Relaxed structures: In2GaP3

In In2GaP3, every In atom was replaced by Al or Sb. Each began in the structure of In2GaP3, and the atoms and the lattice relaxed within its symmetry.

Al2GaP3 (Immm), relaxed in r2SCAN (VASP):
{"group": "Immm", "cell": {"a": 3.592, "b": 5.055, "c": 10.786}, "sites": [["Al", "4j", 0, 0.5, 0.1657], ["Ga", "2b", 0, 0.5, 0.5], ["P", "2c", 0, 0, 0.5], ["P", "4i", 0, 0, 0.1711]]}

Al2GaP3 (Immm), relaxed in PBEsol (VASP):
{"group": "Immm", "cell": {"a": 3.579, "b": 5.04, "c": 10.765}, "sites": [["Al", "4j", 0, 0.5, 0.1656], ["Ga", "2b", 0, 0.5, 0.5], ["P", "2c", 0, 0, 0.5], ["P", "4i", 0, 0, 0.1705]]}

Sb2GaP3 (Immm), unstable to distortion according to a learned potential, relaxed in PBEsol (VASP):
{"group": "Immm", "cell": {"a": 3.821, "b": 5.431, "c": 11.434}, "sites": [["Ga", "2b", 0, 0.5, 0.5], ["P", "2c", 0, 0, 0.5], ["P", "4i", 0, 0, 0.1559], ["Sb", "4j", 0, 0.5, 0.1693]]}
